Relaxed structures: Pd2Au

In Pd2Au, every Pd atom was replaced by Cu, Ag or Pt. Each began in the structure of Pd2Au, and the atoms and the lattice relaxed within its symmetry.

Pd2Au (Immm), relaxed in rSCAN (VASP):
{"group": "Immm", "cell": {"a": 2.812, "b": 3.981, "c": 8.451}, "sites": [["Au", "2a", 0, 0, 0], ["Pd", "4i", 0, 0, 0.3323]]}

Cu2Au (Immm), relaxed in r2SCAN (our DFT code):
{"group": "Immm", "cell": {"a": 2.752, "b": 3.591, "c": 8.231}, "sites": [["Au", "2a", 0, 0, 0], ["Cu", "4i", 0, 0, 0.3245]]}

Cu2Au (Immm), relaxed in PBEsol (our DFT code):
{"group": "Immm", "cell": {"a": 2.735, "b": 3.569, "c": 8.179}, "sites": [["Au", "2a", 0, 0, 0], ["Cu", "4i", 0, 0, 0.325]]}

Cu2Au (Immm), relaxed in rSCAN (VASP):
{"group": "Immm", "cell": {"a": 2.755, "b": 3.591, "c": 8.226}, "sites": [["Au", "2a", 0, 0, 0], ["Cu", "4i", 0, 0, 0.3249]]}

Ag2Au (Immm), relaxed in rSCAN (VASP):
{"group": "Immm", "cell": {"a": 2.902, "b": 4.117, "c": 8.692}, "sites": [["Ag", "4i", 0, 0, 0.3332], ["Au", "2a", 0, 0, 0]]}

Pt2Au (Immm), relaxed in r2SCAN (our DFT code):
{"group": "Immm", "cell": {"a": 2.797, "b": 4.018, "c": 8.535}, "sites": [["Au", "2a", 0, 0, 0], ["Pt", "4i", 0, 0, 0.3308]]}

Pt2Au (Immm), relaxed in PBEsol (our DFT code):
{"group": "Immm", "cell": {"a": 2.785, "b": 3.972, "c": 8.491}, "sites": [["Au", "2a", 0, 0, 0], ["Pt", "4i", 0, 0, 0.3309]]}

Pt2Au (Immm), relaxed in rSCAN (VASP):
{"group": "Immm", "cell": {"a": 2.797, "b": 4.027, "c": 8.532}, "sites": [["Au", "2a", 0, 0, 0], ["Pt", "4i", 0, 0, 0.3309]]}

Cu2Au (Immm), held on the lattice of Pd2Au, relaxed in r2SCAN (our DFT code):
{"group": "Immm", "cell": {"a": 2.814, "b": 3.977, "c": 8.45}, "sites": [["Au", "2a", 0, 0, 0], ["Cu", "4i", 0, 0, 0.327]]}

Cu2Au (Immm), held on the lattice of Pd2Au, relaxed in PBEsol (our DFT code):
{"group": "Immm", "cell": {"a": 2.795, "b": 3.926, "c": 8.386}, "sites": [["Au", "2a", 0, 0, 0], ["Cu", "4i", 0, 0, 0.328]]}

Cu2Au (Immm), held on the lattice of Pd2Au, relaxed in rSCAN (VASP):
{"group": "Immm", "cell": {"a": 2.812, "b": 3.981, "c": 8.451}, "sites": [["Au", "2a", 0, 0, 0], ["Cu", "4i", 0, 0, 0.3272]]}
